Relaxed structures: NaO4I

Hydrostatic pressure was applied to NaO4I. The atoms and the lattice relaxed at each pressure.

NaO4I (I41/a), relaxed in LDA (SIESTA):
{"group": "I4_1/a", "origin": 2, "cell": {"a": 5.201, "c": 11.231}, "sites": [["I", "4b", 0, 0.25, 0.625], ["Na", "4a", 0, 0.25, 0.125], ["O", "16f", 0.175, 0.4932, 0.7136]]}

NaO4I (I41/a), at 3 GPa, relaxed in PBE (VASP):
{"group": "I4_1/a", "origin": 2, "cell": {"a": 5.292, "c": 11.752}, "sites": [["I", "4b", 0, 0.25, 0.625], ["Na", "4a", 0, 0.25, 0.125], ["O", "16f", 0.156, 0.4897, 0.7077]]}

NaO4I (I41/a), at 3 GPa, relaxed in LDA (SIESTA):
{"group": "I4_1/a", "origin": 2, "cell": {"a": 5.123, "c": 11.017}, "sites": [["I", "4a", 0, 0.25, 0.125], ["Na", "4b", 0, 0.25, 0.625], ["O", "16f", 0.18, 0.4955, 0.215]]}

NaO4I (I41/a), at 6 GPa, relaxed in PBE (VASP):
{"group": "I4_1/a", "origin": 2, "cell": {"a": 5.198, "c": 11.466}, "sites": [["I", "4a", 0, 0.25, 0.125], ["Na", "4b", 0, 0.25, 0.625], ["O", "16f", 0.1614, 0.4923, 0.2093]]}

NaO4I (I41/a), at 6 GPa, relaxed in LDA (SIESTA):
{"group": "I4_1/a", "origin": 2, "cell": {"a": 5.064, "c": 10.851}, "sites": [["I", "4b", 0, 0.25, 0.625], ["Na", "4a", 0, 0.25, 0.125], ["O", "16f", 0.184, 0.497, 0.7161]]}

NaO4I (I41/a), at 12 GPa, relaxed in PBE (VASP):
{"group": "I4_1/a", "origin": 2, "cell": {"a": 5.072, "c": 11.072}, "sites": [["I", "4a", 0, 0.25, 0.125], ["Na", "4b", 0, 0.25, 0.625], ["O", "16f", 0.1693, 0.4953, 0.2116]]}

NaO4I (I41/a), at 12 GPa, relaxed in LDA (SIESTA):
{"group": "I4_1/a", "origin": 2, "cell": {"a": 4.975, "c": 10.603}, "sites": [["I", "4a", 0, 0.25, 0.125], ["Na", "4b", 0, 0.25, 0.625], ["O", "16f", 0.1901, 0.4992, 0.218]]}
